Relaxed structures: SrAl2HfO6

In SrAl2HfO6 at 12 GPa, every Al atom was replaced by Sc or In. Each began in the structure of SrAl2HfO6, and the atoms and the lattice relaxed at 12 GPa within its symmetry.

SrSc2HfO6 (R32), at 12 GPa, relaxed in PBEsol (VASP):
{"group": "R32", "cell": {"a": 5.526, "c": 13.148}, "sites": [["Hf", "3b", 0, 0, 0.5], ["O", "9d", 0, 0.4213, 0], ["O", "9e", 0, 0.6434, 0.5], ["Sc", "6c", 0, 0, 0.2501], ["Sr", "3a", 0, 0, 0]]}

SrIn2HfO6 (R32), at 12 GPa, relaxed in PBEsol (VASP):
{"group": "R32", "cell": {"a": 5.679, "c": 13.176}, "sites": [["Hf", "3b", 0, 0, 0.5], ["In", "6c", 0, 0, 0.2486], ["O", "9d", 0, 0.4059, 0], ["O", "9e", 0, 0.6523, 0.5], ["Sr", "3a", 0, 0, 0]]}
